Relaxed structures: TiCo2Sn

The amount of Mo in TiCo2Sn was varied, by putting it in place of one Ti atom in cells of 32 and 16 atoms. In each cell the atoms and the lattice relaxed.

Mo substituting for Ti in TiCo2Sn (Fm-3m), 12.5% Mo, spin-polarized, relaxed in PBEsol (VASP):
{"group": "Fm-3m", "cell": {"a": 12.018}, "sites": [["Co", "32f", 0.1248, 0.1248, 0.3752], ["Co", "32f", 0.1249, 0.1249, 0.1249], ["Mo", "4b", 0, 0, 0.5], ["Sn", "8c", 0.25, 0.25, 0.25], ["Sn", "24e", 0, 0, 0.2494], ["Ti", "4a", 0, 0, 0], ["Ti", "24d", 0, 0.25, 0.25]]}

Mo substituting for Ti in TiCo2Sn (Fm-3m), 25% Mo, spin-polarized, relaxed in PBEsol (VASP):
{"group": "Pm-3m", "cell": {"a": 6.012}, "sites": [["Co", "8g", 0.2502, 0.2502, 0.2502], ["Mo", "1b", 0.5, 0.5, 0.5], ["Sn", "1a", 0, 0, 0], ["Sn", "3c", 0, 0.5, 0.5], ["Ti", "3d", 0, 0, 0.5]]}

Mo substituting for Ti in TiCo2Sn (Fm-3m), 25% Mo, spin-polarized, relaxed in LDA (GPAW):
{"group": "Pm-3m", "cell": {"a": 5.947}, "sites": [["Co", "8g", 0.2507, 0.2507, 0.2507], ["Mo", "1b", 0.5, 0.5, 0.5], ["Sn", "1a", 0, 0, 0], ["Sn", "3c", 0, 0.5, 0.5], ["Ti", "3d", 0, 0, 0.5]]}
